Relaxed structures: Ta3Ru

In Ta3Ru, every Ta atom was replaced by Ti, V or W. Each began in the structure of Ta3Ru, and the atoms and the lattice relaxed within its symmetry.

Ta3Ru (Pm-3n), relaxed in LDA (GPAW):
{"group": "Pm-3n", "cell": {"a": 5.068}, "sites": [["Ru", "2a", 0, 0, 0], ["Ta", "6c", 0, 0.5, 0.25]]}

Ta3Ru (Pm-3n), relaxed in rMS-RPBEl (VASP):
{"group": "Pm-3n", "cell": {"a": 5.124}, "sites": [["Ru", "2a", 0, 0, 0], ["Ta", "6c", 0, 0.5, 0.25]]}

Ti3Ru (Pm-3n), unstable to distortion according to a learned potential, relaxed in rMS-RPBEl (VASP):
{"group": "Pm-3n", "cell": {"a": 5.017}, "sites": [["Ru", "2a", 0, 0, 0], ["Ti", "6c", 0, 0.5, 0.25]]}

V3Ru (Pm-3n), relaxed in r2SCAN (VASP):
{"group": "Pm-3n", "cell": {"a": 4.749}, "sites": [["Ru", "2a", 0, 0, 0], ["V", "6c", 0, 0.5, 0.25]]}

V3Ru (Pm-3n), relaxed in PBEsol (VASP):
{"group": "Pm-3n", "cell": {"a": 4.716}, "sites": [["Ru", "2a", 0, 0, 0], ["V", "6c", 0, 0.5, 0.25]]}

V3Ru (Pm-3n), relaxed in LDA (GPAW):
{"group": "Pm-3n", "cell": {"a": 4.677}, "sites": [["Ru", "2a", 0, 0, 0], ["V", "6c", 0, 0.5, 0.25]]}

V3Ru (Pm-3n), relaxed in rMS-RPBEl (VASP):
{"group": "Pm-3n", "cell": {"a": 4.75}, "sites": [["Ru", "2a", 0, 0, 0], ["V", "6c", 0, 0.5, 0.25]]}

W3Ru (Pm-3n), relaxed in LDA (GPAW):
{"group": "Pm-3n", "cell": {"a": 4.925}, "sites": [["Ru", "2a", 0, 0, 0], ["W", "6c", 0, 0.5, 0.25]]}

W3Ru (Pm-3n), relaxed in rMS-RPBEl (VASP):
{"group": "Pm-3n", "cell": {"a": 4.975}, "sites": [["Ru", "2a", 0, 0, 0], ["W", "6c", 0, 0.5, 0.25]]}

W3Ru (Pm-3n), held on the lattice of Ta3Ru, relaxed in r2SCAN (VASP):
{"group": "Pm-3n", "cell": {"a": 5.141}, "sites": [["Ru", "2a", 0, 0, 0], ["W", "6c", 0, 0.5, 0.25]]}

W3Ru (Pm-3n), held on the lattice of Ta3Ru, relaxed in PBEsol (VASP):
{"group": "Pm-3n", "cell": {"a": 5.108}, "sites": [["Ru", "2a", 0, 0, 0], ["W", "6c", 0, 0.5, 0.25]]}

W3Ru (Pm-3n), held on the lattice of Ta3Ru, relaxed in LDA (GPAW):
{"group": "Pm-3n", "cell": {"a": 5.068}, "sites": [["Ru", "2a", 0, 0, 0], ["W", "6c", 0, 0.5, 0.25]]}

W3Ru (Pm-3n), held on the lattice of Ta3Ru, relaxed in rMS-RPBEl (VASP):
{"group": "Pm-3n", "cell": {"a": 5.124}, "sites": [["Ru", "2a", 0, 0, 0], ["W", "6c", 0, 0.5, 0.25]]}
